Relaxed structures: Sr2ZrTiO6

Biaxial strain was applied to Sr2ZrTiO6 in the (001) plane. Positive strain is tensile. The atoms and the rest of the lattice relaxed, so that the only stress is the imposed one.

Sr2ZrTiO6 (P4/mcc), +1% biaxial strain in the (001) plane, relaxed in PBEsol (VASP):
{"group": "P4/mcc", "cell": {"a": 5.661, "c": 8.097}, "sites": [["O", "2a", 0, 0, 0.25], ["O", "2c", 0.5, 0.5, 0.25], ["O", "8m", 0.2151, 0.301, 0.5], ["Sr", "4f", 0, 0.5, 0.25], ["Ti", "2d", 0.5, 0.5, 0], ["Zr", "2b", 0, 0, 0]]}

Sr2ZrTiO6 (P4/mcc), +2% biaxial strain in the (001) plane, relaxed in PBEsol (VASP):
{"group": "P4/mcc", "cell": {"a": 5.718, "c": 8.053}, "sites": [["O", "2a", 0, 0, 0.25], ["O", "2c", 0.5, 0.5, 0.25], ["O", "8m", 0.2187, 0.2971, 0.5], ["Sr", "4f", 0, 0.5, 0.25], ["Ti", "2d", 0.5, 0.5, 0], ["Zr", "2b", 0, 0, 0]]}

Sr2ZrTiO6 (P4/mcc), +3% biaxial strain in the (001) plane, relaxed in PBEsol (VASP):
{"group": "P4/mcc", "cell": {"a": 5.774, "c": 8.013}, "sites": [["O", "2a", 0, 0, 0.25], ["O", "2c", 0.5, 0.5, 0.25], ["O", "8m", 0.2217, 0.2937, 0.5], ["Sr", "4f", 0, 0.5, 0.25], ["Ti", "2d", 0.5, 0.5, 0], ["Zr", "2b", 0, 0, 0]]}

Sr2ZrTiO6 (P4/mcc), +3% biaxial strain in the (001) plane, other dimensions held, relaxed in PBEsol (VASP):
{"group": "P4/mcc", "cell": {"a": 5.774, "c": 8.144}, "sites": [["O", "2a", 0, 0, 0.25], ["O", "2c", 0.5, 0.5, 0.25], ["O", "8m", 0.2212, 0.2944, 0.5], ["Sr", "4f", 0, 0.5, 0.25], ["Ti", "2d", 0.5, 0.5, 0], ["Zr", "2b", 0, 0, 0]]}
